Relaxed structures: NbCo2

In NbCo2, one Co atom in 16 was replaced by Si, As or Sn. All runs used one cell of 24 atoms, in which the atoms and the lattice relaxed.

Si substituting for Co in NbCo2 (Fd-3m), 1 in 16, relaxed in r2SCAN:
{"group": "R-3m", "cell": {"a": 9.496, "c": 11.471}, "sites": [["Co", "9d", 0, 0.5, 0.5], ["Co", "18f", 0, 0.2488, 0], ["Co", "18h", 0.0843, 0.1685, 0.665], ["Nb", "6c", 0, 0, 0.1266], ["Nb", "18h", 0.0026, 0.5013, 0.875], ["Si", "3b", 0, 0, 0.5]]}

Si substituting for Co in NbCo2 (Fd-3m), 1 in 16, relaxed in PBEsol:
{"group": "R-3m", "cell": {"a": 9.457, "c": 11.418}, "sites": [["Co", "9d", 0, 0.5, 0.5], ["Co", "18f", 0, 0.2489, 0], ["Co", "18h", 0.0842, 0.1684, 0.6652], ["Nb", "6c", 0, 0, 0.1265], ["Nb", "18h", 0.0033, 0.5016, 0.875], ["Si", "3b", 0, 0, 0.5]]}

Si substituting for Co in NbCo2 (Fd-3m), 1 in 16, relaxed in r2SCAN+rVV10:
{"group": "R-3m", "cell": {"a": 9.471, "c": 11.442}, "sites": [["Co", "9d", 0, 0.5, 0.5], ["Co", "18f", 0, 0.2489, 0], ["Co", "18h", 0.0843, 0.1685, 0.6651], ["Nb", "6c", 0, 0, 0.1265], ["Nb", "18h", 0.0028, 0.5014, 0.875], ["Si", "3b", 0, 0, 0.5]]}

Si substituting for Co in NbCo2 (Fd-3m), 1 in 16, relaxed in HSE06:
{"group": "R-3m", "cell": {"a": 9.48, "c": 11.379}, "sites": [["Co", "9d", 0, 0.5, 0.5], ["Co", "18f", 0, 0.2489, 0], ["Co", "18h", 0.0841, 0.1683, 0.6639], ["Nb", "6c", 0, 0, 0.1264], ["Nb", "18h", 0.0032, 0.5016, 0.8748], ["Si", "3b", 0, 0, 0.5]]}

As substituting for Co in NbCo2 (Fd-3m), 1 in 16, relaxed in r2SCAN:
{"group": "R-3m", "cell": {"a": 9.509, "c": 11.517}, "sites": [["As", "3b", 0, 0, 0.5], ["Co", "9d", 0, 0.5, 0.5], ["Co", "18f", 0, 0.2489, 0], ["Co", "18h", 0.0844, 0.1689, 0.6681], ["Nb", "6c", 0, 0, 0.1255], ["Nb", "18h", 0.0053, 0.5026, 0.8755]]}

As substituting for Co in NbCo2 (Fd-3m), 1 in 16, relaxed in PBEsol:
{"group": "R-3m", "cell": {"a": 9.468, "c": 11.462}, "sites": [["As", "3b", 0, 0, 0.5], ["Co", "9d", 0, 0.5, 0.5], ["Co", "18f", 0, 0.2489, 0], ["Co", "18h", 0.0845, 0.1689, 0.6679], ["Nb", "6c", 0, 0, 0.1258], ["Nb", "18h", 0.0053, 0.5026, 0.8755]]}

As substituting for Co in NbCo2 (Fd-3m), 1 in 16, relaxed in r2SCAN+rVV10:
{"group": "R-3m", "cell": {"a": 9.485, "c": 11.486}, "sites": [["As", "3b", 0, 0, 0.5], ["Co", "9d", 0, 0.5, 0.5], ["Co", "18f", 0, 0.2489, 0], ["Co", "18h", 0.0844, 0.1689, 0.668], ["Nb", "6c", 0, 0, 0.1256], ["Nb", "18h", 0.0052, 0.5026, 0.8755]]}

As substituting for Co in NbCo2 (Fd-3m), 1 in 16, relaxed in HSE06:
{"group": "R-3m", "cell": {"a": 9.497, "c": 11.418}, "sites": [["As", "3b", 0, 0, 0.5], ["Co", "9d", 0, 0.5, 0.5], ["Co", "18f", 0, 0.2494, 0], ["Co", "18h", 0.0839, 0.1679, 0.6673], ["Nb", "6c", 0, 0, 0.1254], ["Nb", "18h", 0.0063, 0.5032, 0.8754]]}

Sn substituting for Co in NbCo2 (Fd-3m), 1 in 16, relaxed in r2SCAN:
{"group": "R-3m", "cell": {"a": 9.564, "c": 11.681}, "sites": [["Co", "9d", 0, 0.5, 0.5], ["Co", "18f", 0, 0.2501, 0], ["Co", "18h", 0.0848, 0.1697, 0.6755], ["Nb", "6c", 0, 0, 0.1215], ["Nb", "18h", 0.0126, 0.5063, 0.8757], ["Sn", "3b", 0, 0, 0.5]]}

Sn substituting for Co in NbCo2 (Fd-3m), 1 in 16, relaxed in PBEsol:
{"group": "R-3m", "cell": {"a": 9.521, "c": 11.628}, "sites": [["Co", "9d", 0, 0.5, 0.5], ["Co", "18f", 0, 0.25, 0], ["Co", "18h", 0.0848, 0.1697, 0.6753], ["Nb", "6c", 0, 0, 0.1216], ["Nb", "18h", 0.0127, 0.5063, 0.8757], ["Sn", "3b", 0, 0, 0.5]]}

Sn substituting for Co in NbCo2 (Fd-3m), 1 in 16, relaxed in r2SCAN+rVV10:
{"group": "R-3m", "cell": {"a": 9.539, "c": 11.648}, "sites": [["Co", "9d", 0, 0.5, 0.5], ["Co", "18f", 0, 0.25, 0], ["Co", "18h", 0.0849, 0.1698, 0.6753], ["Nb", "6c", 0, 0, 0.1216], ["Nb", "18h", 0.0123, 0.5061, 0.8757], ["Sn", "3b", 0, 0, 0.5]]}

Sn substituting for Co in NbCo2 (Fd-3m), 1 in 16, relaxed in HSE06:
{"group": "R-3m", "cell": {"a": 9.546, "c": 11.605}, "sites": [["Co", "9d", 0, 0.5, 0.5], ["Co", "18f", 0, 0.2512, 0], ["Co", "18h", 0.0839, 0.1679, 0.676], ["Nb", "6c", 0, 0, 0.1212], ["Nb", "18h", 0.014, 0.507, 0.8764], ["Sn", "3b", 0, 0, 0.5]]}
